Relaxed structures: Y2CuAs2

Films of Y2CuAs2 with (11-20) faces were cut to different thicknesses. Each has the bulk's composition, and bare surfaces. Indices refer to the conventional cell of the ordered crystal (P63/mmc). The in-plane lattice was held at the bulk's, and all atoms relaxed.

The (11-20) surface of Y2CuAs2 (P63/mmc), 4.1 Å film, relaxed in r2SCAN:
20
Lattice="14.3729 0 0 0 7.1103 0 0 0 15.0369" pbc="T T F"
Cu 10.78 3.292 6.311
Cu 3.593 3.818 6.311
As 10.78 0.831 6.442
As 3.593 6.279 6.442
As 0 3.555 6.53
As 7.186 3.555 6.53
Y 1.752 1.418 6.805
Y 5.434 1.418 6.805
Y 8.939 5.692 6.805
Y 12.621 5.692 6.805
Y 8.939 2.137 8.232
Y 12.621 2.137 8.232
Y 1.752 4.974 8.232
Y 5.434 4.974 8.232
As 0 0 8.507
As 7.186 0 8.507
As 3.593 2.724 8.595
As 10.78 4.386 8.595
Cu 3.593 0.263 8.726
Cu 10.78 6.848 8.726

The (11-20) surface of Y2CuAs2 (P63/mmc), 4.1 Å film, relaxed in PBEsol:
20
Lattice="14.0917 0 0 0 7.0633 0 0 0 15.0369" pbc="T T F"
Cu 10.569 3.287 6.332
Cu 3.523 3.777 6.332
As 10.569 0.845 6.447
As 3.523 6.218 6.447
As 0 3.532 6.461
As 7.046 3.532 6.461
Y 1.7 1.371 6.826
Y 5.346 1.371 6.826
Y 8.746 5.693 6.826
Y 12.392 5.693 6.826
Y 8.746 2.161 8.211
Y 12.392 2.161 8.211
Y 1.7 4.902 8.211
Y 5.346 4.902 8.211
As 0 0 8.576
As 7.046 0 8.576
As 3.523 2.686 8.59
As 10.569 4.377 8.59
Cu 3.523 0.245 8.704
Cu 10.569 6.818 8.704

The (11-20) surface of Y2CuAs2 (P63/mmc), 6.1 Å film, relaxed in r2SCAN:
30
Lattice="14.3729 0 0 0 7.1103 0 0 0 17.0739" pbc="T T F"
As 10.78 0.936 6.387
As 0 3.555 6.419
As 7.186 3.555 6.419
As 3.593 6.175 6.387
Cu 10.78 3.331 6.459
Cu 3.593 3.779 6.459
Y 1.706 1.33 6.613
Y 5.481 1.33 6.613
Y 8.892 5.78 6.613
Y 12.667 5.78 6.613
As 0 0 8.537
Cu 3.593 0.042 8.537
As 7.186 0 8.537
Y 8.794 2.312 8.537
Y 12.765 2.312 8.537
As 3.593 2.51 8.537
As 10.78 4.6 8.537
Y 1.608 4.798 8.537
Y 5.579 4.798 8.537
Cu 10.78 7.068 8.537
Y 1.706 1.33 10.461
Y 5.481 1.33 10.461
Y 8.892 5.78 10.461
Y 12.667 5.78 10.461
Cu 10.78 3.331 10.614
Cu 3.593 3.779 10.614
As 10.78 0.936 10.687
As 0 3.555 10.655
As 7.186 3.555 10.655
As 3.593 6.175 10.687

The (11-20) surface of Y2CuAs2 (P63/mmc), 6.1 Å film, relaxed in PBEsol:
30
Lattice="14.0917 0 0 0 7.0633 0 0 0 17.0739" pbc="T T F"
As 10.569 0.956 6.396
As 0 3.532 6.416
As 7.046 3.532 6.416
As 3.523 6.107 6.396
Cu 10.569 3.332 6.483
Cu 3.523 3.731 6.483
Y 1.661 1.295 6.626
Y 5.385 1.295 6.626
Y 8.707 5.768 6.626
Y 12.431 5.768 6.626
As 0 0 8.537
Cu 3.523 0.016 8.537
As 7.046 0 8.537
Y 8.626 2.318 8.537
Y 12.511 2.318 8.537
As 3.523 2.459 8.537
As 10.569 4.604 8.537
Y 1.58 4.746 8.537
Y 5.466 4.746 8.537
Cu 10.569 7.047 8.537
Y 1.661 1.295 10.448
Y 5.385 1.295 10.448
Y 8.707 5.768 10.448
Y 12.431 5.768 10.448
Cu 10.569 3.332 10.591
Cu 3.523 3.731 10.591
As 10.569 0.956 10.678
As 0 3.532 10.658
As 7.046 3.532 10.658
As 3.523 6.107 10.678

The (11-20) surface of Y2CuAs2 (P63/mmc), 8.1 Å film, relaxed in r2SCAN:
40
Lattice="14.3729 0 0 0 7.1103 0 0 0 19.1108" pbc="T T F"
Cu 10.78 3.402 6.346
Cu 3.593 3.708 6.346
As 10.78 0.971 6.436
As 0 3.555 6.387
As 7.186 3.555 6.387
As 3.593 6.139 6.436
Y 1.736 1.34 6.628
Y 5.451 1.34 6.628
Y 8.922 5.77 6.628
Y 12.637 5.77 6.628
Y 8.807 2.322 8.397
Y 12.752 2.322 8.397
Y 1.621 4.788 8.397
Y 5.565 4.788 8.397
As 0 0 8.493
As 7.186 0 8.493
Cu 3.593 0.074 8.566
As 3.593 2.437 8.553
As 10.78 4.674 8.553
Cu 10.78 7.037 8.566
Cu 10.78 3.482 10.545
Cu 3.593 3.629 10.545
As 10.78 1.118 10.558
As 0 3.555 10.617
As 7.186 3.555 10.617
As 3.593 5.992 10.558
Y 1.621 1.233 10.714
Y 5.565 1.233 10.714
Y 8.807 5.877 10.714
Y 12.752 5.877 10.714
Y 8.922 2.215 12.483
Y 12.637 2.215 12.483
Y 1.736 4.895 12.483
Y 5.451 4.895 12.483
As 0 0 12.724
As 7.186 0 12.724
As 3.593 2.584 12.675
As 10.78 4.526 12.675
Cu 3.593 0.153 12.765
Cu 10.78 6.957 12.765

The (11-20) surface of Y2CuAs2 (P63/mmc), 8.1 Å film, relaxed in PBEsol:
40
Lattice="14.0917 0 0 0 7.0633 0 0 0 19.1108" pbc="T T F"
As 10.569 0.949 6.44
As 0 3.532 6.371
As 7.046 3.532 6.371
As 3.523 6.115 6.44
Cu 10.569 3.332 6.455
Cu 3.523 3.731 6.455
Y 1.653 1.292 6.695
Y 5.393 1.292 6.695
Y 8.699 5.771 6.695
Y 12.439 5.771 6.695
Y 8.627 2.317 8.426
Y 12.511 2.317 8.426
Y 1.581 4.747 8.426
Y 5.465 4.747 8.426
As 0 0 8.548
As 7.046 0 8.548
As 3.523 2.404 8.535
As 10.569 4.659 8.535
Cu 3.523 0.047 8.586
Cu 10.569 7.016 8.586
Cu 10.569 3.484 10.524
Cu 3.523 3.579 10.524
As 10.569 1.128 10.575
As 0 3.532 10.563
As 7.046 3.532 10.563
As 3.523 5.936 10.575
Y 1.581 1.215 10.684
Y 5.465 1.215 10.684
Y 8.627 5.848 10.684
Y 12.511 5.848 10.684
Y 8.699 2.24 12.415
Y 12.439 2.24 12.415
Y 1.653 4.824 12.415
Y 5.393 4.824 12.415
As 0 0 12.74
As 7.046 0 12.74
Cu 3.523 0.2 12.656
As 3.523 2.583 12.671
As 10.569 4.48 12.671
Cu 10.569 6.864 12.656
